Hexagonal AlV3C2N2 from first principles

AlV3C2N2 was modelled from CrMo3C2N2 (P-6m2; itself made from MoN by substitution) by replacing Mo by V, then replacing Cr by Al.

Method
Structure relaxed by PBEsol in the program GPAW. Also run on that structure: the hybrid HSE06 (VASP). Relaxed separately: the machine-learned potential PET-OMat-S and r2SCAN (VASP).

Computing times, on virtual CPUs of a shared Intel Xeon server
Method | k-points | One run
PBEsol (GPAW) | 15×15×3 | 89 s on 8 CPUs
r2SCAN (VASP) | 15×15×3 | not given
HSE06 (VASP) | 8×8×2 | not given
RPA@PBEsol (VASP) | n/a | not given
PET-OMat-S | n/a | under 1 s on 1 CPU
PBEsol+DMFT (w2dynamics) | 24×24×6 | not given
One run is the wall time to compute the 8-atom cell from scratch, at fixed geometry with those k-points, plus any analysis of its bands, orbitals and charges, which differs between methods. The RPA's time for a cell covers about twenty starts of its program, on the primitive cell and several k-meshes, which count as one run. DMFT's k-points and times are for primitive cells, which can have fewer atoms, and one run covers its bands and all the iterations of its loop.

A machine-learned potential finds that this structure, once disturbed, distorts and gains at least 122 meV per atom. The formation energy's elemental references include diamond-cubic C. The density of states is a broadened average over interpolated bands, and can be 20% or more from the value at the Fermi level itself. The spins were started parallel, and another order may lie lower.

Structure
data_AlV3C2N2
_symmetry_space_group_name_H-M 'P-6m2'
_symmetry_Int_Tables_number 187
_cell_length_a 2.807
_cell_length_b 2.807
_cell_length_c 10.445
_cell_angle_alpha 90
_cell_angle_beta 90
_cell_angle_gamma 120
loop_
_atom_site_label
_atom_site_fract_x
_atom_site_fract_y
_atom_site_fract_z
C1 0.6667 0.3333 0.3727
N1 0.3333 0.6667 0.1228
Al1 0 0 0
V1 0 0 0.5
V2 0 0 0.2488

Properties
Formation energy (eV/atom): PBEsol gives −0.564, PET-OMat-S gives −0.557
Spin moment per atom (μB): PBEsol gives 0.06, HSE06 gives 0.34, r2SCAN gives 0.27
Volume per atom (Å³): PBEsol gives 8.91, PET-OMat-S gives 9.02
Density of states at E_F (states/eV per atom): PBEsol gives 0.60, r2SCAN gives 0.35

It has no band gap in PBEsol, and the states at the Fermi level are mainly V d. In VASP, PBEsol gives a formation energy of −0.616 eV/atom. Dynamical mean-field theory (PBEsol+DMFT in w2dynamics; U = 5.8 eV and J = 0.64 eV on V d; a static U of 6 eV on N p) describes the paramagnet at 600 K. Such results depend on U and J, and some true Mott insulators stay metals. The paramagnet is a Fermi liquid. It has a mass enhancement of 1.3 and no large unscreened d moment.

Stability
At 0 K, PET-OMat-S finds it unstable against strain. The RPA's numerical error is about 5 meV per atom in a crystal with a clear gap and 15 in one without (40 in a magnetic metal), or at times three times that, so it doesn't resolve smaller differences. In RPA@PBEsol (VASP), at the PBEsol geometry and so with some strain energy, this crystal's formation energy from the elements is −0.505 eV/atom.